Orthorhombic CdSn3TeSe3 from first principles

This crystal was built from PbSn3Te4 (Cmmm) by replacing 75% of the Te by Se in an ordered pattern, then replacing Pb by Cd.

r2SCAN: meta-GGA DFT (VASP), gave the structure
PBEsol: plane-wave DFT (VASP), relaxed for itself
PET-MAD-S 1.6: machine-learned potential, relaxed for itself

Computing times, on virtual CPUs of a shared Intel Xeon server
Method | k-points | One run
r2SCAN (VASP) | 5×5×9 | 4 min on 2 CPUs
PBEsol (VASP) | 5×5×9 | 3.7 min on 1 CPU
MS-PBEl (VASP) | 5×5×9 | 3.9 min on 2 CPUs
HSE06 (VASP) | 3×3×5 | 7.5 min on 16 CPUs
PET-MAD-S 1.6 | n/a | under 1 s on 1 CPU
One run is the wall time to compute the 8-atom cell from scratch, at fixed geometry with those k-points, plus any analysis of its bands, orbitals and charges, which differs between methods.

A machine-learned potential finds that this structure, once disturbed, distorts and gains at least 7 meV per atom.

data_CdSn3TeSe3
_symmetry_space_group_name_H-M 'Amm2'
_symmetry_Int_Tables_number 38
_cell_length_a 4.253
_cell_length_b 12.179
_cell_length_c 8.54
_cell_angle_alpha 90
_cell_angle_beta 90
_cell_angle_gamma 90
loop_
_atom_site_label
_atom_site_fract_x
_atom_site_fract_y
_atom_site_fract_z
Sn1 0 0 0.4922
Sn2 0.5 0.2448 0.2367
Se1 0.5 0 0.2372
Te1 0.5 0 0.7629
Se2 0 0.2484 0.0107
Cd1 0 0 0.013

Cd has 4 Se at 2.86 to 3.03 and 2 Te at 3.01 Å.

Property | Method and value
Formation energy (eV/atom) | r2SCAN gives −0.407, PBEsol gives −0.393, PET-MAD-S 1.6 gives −0.422
Volume per atom (Å³) | r2SCAN gives 27.65, PBEsol gives 26.52, PET-MAD-S 1.6 gives 27.77

It has no band gap in r2SCAN.

At 0 K, PET-MAD-S 1.6 finds it unstable, with imaginary vibration at the zone centre (down to 44i cm⁻¹).